Relaxed structures: Fe2S3

One point defect at a time was put into Fe2S3: Fe vacancy; H interstitial. The perfect cell has 30 atoms. Its lattice was held, and the atoms relaxed.

A neutral Fe vacancy in Fe2S3 (R-3c), 30-atom cell, spin-polarized, relaxed in PBE (VASP) (doubtful):
29
Lattice="2.918 -5.0543 0 2.9182 5.0542 0 0 0 14.0048" pbc="T T T"
Fe 1.459 0.842 0.112
S 2.509 -0.833 1.163
S 5.32 0.77 1.163
S 2.385 2.589 1.163
Fe 1.459 -2.527 2.172
Fe 4.377 -0.842 2.482
S 3.345 -2.517 3.52
S 3.443 0.889 3.52
S 3.426 4.155 3.52
Fe 1.459 -2.527 4.79
S 2.509 -4.266 5.844
S 2.44 -0.749 5.844
S 2.347 2.487 5.844
Fe 4.377 -0.842 6.874
Fe 1.459 0.842 7.047
S 3.446 -2.461 8.176
S 3.441 0.773 8.176
S 3.326 4.215 8.176
Fe 1.459 -2.527 9.216
Fe 4.377 -0.842 9.496
S 2.388 -4.137 10.507
S 2.389 -0.918 10.507
S 2.518 2.528 10.507
Fe 1.459 0.842 11.54
Fe 1.459 -2.527 11.799
S 3.447 -2.599 12.833
S 0.528 -0.769 12.833
S 3.321 0.842 12.833
Fe 4.377 -0.842 13.861

A neutral H interstitial in Fe2S3 (R-3c), 30-atom cell, spin-polarized, relaxed in PBE (VASP):
31
Lattice="2.918 -5.0543 0 2.9182 5.0542 0 0 0 14.0048" pbc="T T T"
Fe 1.454 0.846 0.182
S 2.519 -0.841 1.189
S 5.296 0.768 1.189
S 2.382 2.613 1.189
Fe 4.372 2.531 2.236
Fe 4.372 -0.838 2.482
S 3.31 -2.523 3.517
S 3.444 0.923 3.517
S 3.443 4.139 3.517
Fe 1.454 0.846 4.568
Fe 4.372 2.531 4.805
S 2.517 -4.207 5.841
S 2.38 -0.76 5.841
S 2.382 2.452 5.841
Fe 4.372 -0.838 6.873
Fe 1.454 0.846 7.142
S 3.435 -2.439 8.162
S 3.454 0.773 8.162
S 3.308 4.205 8.162
Fe 4.372 2.531 9.219
Fe 4.372 -0.838 9.454
H 1.454 0.846 9.835
S 2.415 -0.958 10.523
S 5.246 0.916 10.523
S 2.536 2.581 10.523
Fe 1.454 0.846 11.341
Fe 4.372 2.531 11.787
S 3.464 -2.623 12.846
S 0.535 -0.732 12.846
S 3.28 0.84 12.846
Fe 4.372 -0.838 13.916
